Relaxed structures: W2SSe3

A uniaxial stress strained W2SSe3 along [1-100]. Positive strain is tensile. The atoms and the rest of the lattice relaxed, so that the only stress is the imposed one.

W2SSe3 (P3m1), relaxed in PBE+D3(BJ) (VASP):
{"group": "P3m1", "cell": {"a": 3.248, "c": 12.623}, "sites": [["S", "1b", "1/3", "2/3", 0.8783], ["Se", "1b", "1/3", "2/3", 0.6218], ["Se", "1c", "2/3", "1/3", 0.113], ["Se", "1c", "2/3", "1/3", 0.3821], ["W", "1b", "1/3", "2/3", 0.2476], ["W", "1c", "2/3", "1/3", 0.7572]]}

W2SSe3 (P3m1), relaxed in vdW-DF-C09 (SIESTA):
{"group": "P3m1", "cell": {"a": 3.263, "c": 12.68}, "sites": [["S", "1b", "1/3", "2/3", 0.8786], ["Se", "1b", "1/3", "2/3", 0.6218], ["Se", "1c", "2/3", "1/3", 0.1122], ["Se", "1c", "2/3", "1/3", 0.3823], ["W", "1b", "1/3", "2/3", 0.2473], ["W", "1c", "2/3", "1/3", 0.7577]]}

W2SSe3 (P3m1), -0.5% uniaxial strain along [1-100], relaxed in PBE+D3(BJ) (VASP):
{"group": "Cm", "cell": {"a": 5.597, "b": 3.25, "c": 12.633, "beta": 90.0}, "sites": [["S", "2a", 0.3328, 0, 0.8784], ["Se", "2a", 0.1672, 0.5, 0.1128], ["Se", "2a", 0.1672, 0.5, 0.3822], ["Se", "2a", 0.3329, 0, 0.6217], ["W", "2a", 0.1666, 0.5, 0.7572], ["W", "2a", 0.3334, 0, 0.2476]]}

W2SSe3 (P3m1), -0.5% uniaxial strain along [1-100], relaxed in vdW-DF-C09 (SIESTA):
{"group": "Cm", "cell": {"a": 5.623, "b": 3.266, "c": 12.691, "beta": 90.02}, "sites": [["S", "2a", 0.3325, 0, 0.8787], ["Se", "2a", 0.1675, 0.5, 0.1121], ["Se", "2a", 0.1677, 0.5, 0.3824], ["Se", "2a", 0.3323, 0, 0.6217], ["W", "2a", 0.1661, 0.5, 0.7577], ["W", "2a", 0.3338, 0, 0.2474]]}

W2SSe3 (P3m1), -1% uniaxial strain along [1-100], relaxed in PBE+D3(BJ) (VASP):
{"group": "Cm", "cell": {"a": 5.569, "b": 3.254, "c": 12.642, "beta": 90.0}, "sites": [["S", "2a", 0.3323, 0, 0.8785], ["Se", "2a", 0.1677, 0.5, 0.1127], ["Se", "2a", 0.1677, 0.5, 0.3823], ["Se", "2a", 0.3323, 0, 0.6216], ["W", "2a", 0.1664, 0.5, 0.7572], ["W", "2a", 0.3335, 0, 0.2476]]}

W2SSe3 (P3m1), -1% uniaxial strain along [1-100], relaxed in vdW-DF-C09 (SIESTA):
{"group": "Cm", "cell": {"a": 5.595, "b": 3.269, "c": 12.704, "beta": 90.03}, "sites": [["S", "2a", 0.332, 0, 0.8787], ["Se", "2a", 0.1679, 0.5, 0.1121], ["Se", "2a", 0.1683, 0.5, 0.3826], ["Se", "2a", 0.3318, 0, 0.6216], ["W", "2a", 0.1661, 0.5, 0.7576], ["W", "2a", 0.3339, 0, 0.2474]]}

W2SSe3 (P3m1), -1.5% uniaxial strain along [1-100], relaxed in PBE+D3(BJ) (VASP):
{"group": "Cm", "cell": {"a": 5.54, "b": 3.257, "c": 12.651, "beta": 90.0}, "sites": [["S", "2a", 0.3318, 0, 0.8786], ["Se", "2a", 0.1682, 0.5, 0.1126], ["Se", "2a", 0.1683, 0.5, 0.3824], ["Se", "2a", 0.3318, 0, 0.6215], ["W", "2a", 0.1663, 0.5, 0.7572], ["W", "2a", 0.3336, 0, 0.2476]]}

W2SSe3 (P3m1), -1.5% uniaxial strain along [1-100], relaxed in LDA (GPAW):
{"group": "Cm", "cell": {"a": 5.485, "b": 3.225, "c": 12.656, "beta": 90.01}, "sites": [["S", "2a", 0.3321, 0, 0.8775], ["Se", "2a", 0.1679, 0.5, 0.1142], ["Se", "2a", 0.168, 0.5, 0.3805], ["Se", "2a", 0.3321, 0, 0.6232], ["W", "2a", 0.1667, 0.5, 0.7573], ["W", "2a", 0.3333, 0, 0.2474]]}

W2SSe3 (P3m1), -1.5% uniaxial strain along [1-100], relaxed in vdW-DF-C09 (SIESTA):
{"group": "Cm", "cell": {"a": 5.566, "b": 3.272, "c": 12.718, "beta": 90.04}, "sites": [["S", "2a", 0.3315, 0, 0.8787], ["Se", "2a", 0.1685, 0.5, 0.1121], ["Se", "2a", 0.169, 0.5, 0.3826], ["Se", "2a", 0.3311, 0, 0.6215], ["W", "2a", 0.1659, 0.5, 0.7576], ["W", "2a", 0.334, 0, 0.2474]]}

W2SSe3 (P3m1), -1.5% uniaxial strain along [1-100], other dimensions held, relaxed in PBE+D3(BJ) (VASP):
{"group": "Cm", "cell": {"a": 5.54, "b": 3.248, "c": 12.623, "beta": 90.0}, "sites": [["S", "2a", 0.332, 0, 0.879], ["Se", "2a", 0.168, 0.5, 0.1122], ["Se", "2a", 0.168, 0.5, 0.3828], ["Se", "2a", 0.3321, 0, 0.6211], ["W", "2a", 0.1664, 0.5, 0.7572], ["W", "2a", 0.3335, 0, 0.2476]]}

W2SSe3 (P3m1), -1.5% uniaxial strain along [1-100], other dimensions held, relaxed in vdW-DF-C09 (SIESTA):
{"group": "Cm", "cell": {"a": 5.566, "b": 3.263, "c": 12.68, "beta": 90.0}, "sites": [["S", "2a", 0.332, 0, 0.8791], ["Se", "2a", 0.1679, 0.5, 0.1116], ["Se", "2a", 0.168, 0.5, 0.3831], ["Se", "2a", 0.3321, 0, 0.621], ["W", "2a", 0.1665, 0.5, 0.7576], ["W", "2a", 0.3335, 0, 0.2475]]}
